Computed properties of CrFeZnIn (P4mm)

CrFeZnIn was derived from CrFeZnAl (P4mm; itself made from MnZn by substitution) by replacing Al by In.

PBE: plane-wave DFT (Quantum ESPRESSO), gave the structure
SevenNet-0: machine-learned potential, relaxed for itself

Computing times, on virtual CPUs of a shared server
Method | k-points | One run
PBE (Quantum ESPRESSO) | 13×13×7 | 2.2 min on 8 CPUs
SevenNet-0 | n/a | under 1 s on 1 CPU
One run is the wall time to compute the 4-atom cell from scratch, at fixed geometry with those k-points, plus any analysis of its bands, orbitals and charges, which differs between methods.

A machine-learned potential finds that this structure, once disturbed, distorts and gains at least 7 meV per atom. The density of states is a broadened average over interpolated bands, and can be 20% or more from the value at the Fermi level itself. The Fermi velocity is from interpolated bands, which at times puts it 10 to 20% too low. Bulk CrFeZnIn was computed with parallel spins. At its relaxed geometry under PBE, one antiparallel start ends within 15 meV per magnetic atom, so the true order is left open.

The crystal is tetragonal (P4mm). Its primitive cell in fractional coordinates:
a, b, c = 3.222, 3.222, 5.909 Å; α, β, γ = 90°, 90°, 90°
In 0.5 0.5 0.7389
Cr 0 0 0.0241
Fe 0 0 0.4756
Zn 0.5 0.5 0.2613

Property | PBE | SevenNet-0
Formation energy (eV/atom) | 0.288 | 0.213
Spin moment per atom (μB) | 1.33 | n/a
Volume per atom (Å³) | 15.34 | 14.86
Density of states at E_F (states/eV per atom) | 0.49 | n/a
Mean Fermi velocity (10⁵ m/s) | 2.8 | n/a

It has no band gap in PBE, and the states at the Fermi level are mainly Fe d and Cr d. Local-orbital LDA in the program CP2K has no result, as it relaxes the parent to another structure.

At 0 K, SevenNet-0 finds it unstable, with imaginary vibration in a supercell of 16 atoms (down to 76i cm⁻¹). In PBE it is unstable against its elements.